Crystal record: HoScSb2 (R-3m)

The starting structure is that of HoBi (Fm-3m), with half of the Ho replaced by Sc and Bi replaced by Sb in one ordered arrangement.

The geometry is from PBEsol (VASP, 500 eV cutoff) under symmetry constraints. Values from the machine-learned potential MACE-MPA-0 follow a separate relaxation.

Computing times, on virtual CPUs of a shared server
Method | k-points | One run
PBEsol (VASP) | 10×10×10 | 3.3 min on 16 CPUs
MACE-MPA-0 | n/a | under 1 s on 1 CPU
One run is the wall time to compute the 4-atom cell from scratch, at fixed geometry with those k-points, plus any analysis of its bands, orbitals and charges, which differs between methods.

The density of states is a broadened average over interpolated bands, and can be 20% or more from the value at the Fermi level itself. PBEsol: Without U the 4f levels lie too near the Fermi level. The Fermi velocity is from interpolated bands, which at times puts it 10 to 20% too low. The spins were started parallel, and another order may lie lower.

{"space_group": "R-3m (No. 166, hexagonal axes)", "abc_angstrom": [4.221, 4.221, 20.656], "angles": [90, 90, 120], "sites": [["Sc", "3a", 0, 0, 0], ["Sb", "6c", 0, 0, 0.2551], ["Ho", "3b", 0, 0, 0.5]]}

Formation energy (eV/atom): PBEsol gives −0.941, MACE-MPA-0 gives −1.023
Spin moment per atom (μB): PBEsol gives 0.93
Volume per atom (Å³): PBEsol gives 26.56, MACE-MPA-0 gives 27.42
Bulk modulus (GPa): MACE-MPA-0 gives 64
Density of states at E_F (states/eV per atom): PBEsol gives 4.55
Mean Fermi velocity (10⁵ m/s): PBEsol gives 0.4

It has no band gap in PBEsol, and the states at the Fermi level are mainly Ho f.

At 0 K, MACE-MPA-0 finds no imaginary vibration in a supercell of 16 atoms.